Computed properties of PtHgO2 (P21/c)

The starting structure is that of AgO (P2_1/c), with Ag replaced by equal parts of Pt and Hg in one ordered arrangement.

How was it computed?
Structure relaxed by PBEsol in the program VASP. Also run on that structure: the hybrid HSE06@PBE (GPAW). Relaxed separately: the machine-learned potential SevenNet-0.

Computing times, on virtual CPUs of a shared server
Method | k-points | One run
PBEsol (VASP) | 5×5×5 | not given
HSE06@PBE (GPAW) | 3×3×3 | 2.5 min on 4 CPUs
SevenNet-0 | n/a | under 1 s on 1 CPU
One run is the wall time to compute the 8-atom cell from scratch, at fixed geometry with those k-points, plus any analysis of its bands, orbitals and charges, which differs between methods.

A machine-learned potential finds that this structure, once disturbed, distorts and gains at least 10 meV per atom. The HSE06@PBE k-mesh misses a band edge, which was reached by a step of 0.23 eV along the PBEsol bands. Spin-orbit coupling is left out of the properties listed below, though the crystal holds Hg and Pt.

Where are the atoms?
The crystal is monoclinic (P21/c). Its primitive cell in POSCAR format:
PtHgO2
1.0
0 -0.9103 4.9238
4.4634 0 0
0 5.4156 -0.0026
O Pt Hg
4 2 2
Direct
0.6933 0.2336 0.2727
0.3067 0.7336 0.2273
0.3067 0.7664 0.7273
0.6933 0.2664 0.7727
0.5 0.5 0
0.5 0 0.5
0 0.5 0.5
0 0 0

Hg has 4 O at 2.14 to 2.54 Å; Pt has 4 O at 1.99 to 2.00 Å.

What does the calculation predict?
Property | Method and value
Band gap (eV) | PBEsol gives 0.35, HSE06@PBE gives 1.32
Formation energy (eV/atom) | PBEsol gives −0.420, SevenNet-0 gives −0.373
Volume per atom (Å³) | PBEsol gives 14.88, SevenNet-0 gives 15.54
Bulk modulus (GPa) | SevenNet-0 gives 72
Harmonic-mean electron mass (m_e) | PBEsol gives 1.356
Harmonic-mean hole mass (m_e) | PBEsol gives 0.82

In PBEsol the gap is indirect; the valence edge is mainly Pt d and O p.

What is known of its stability?
At 0 K, SevenNet-0 finds a vibration that is very soft or unstable.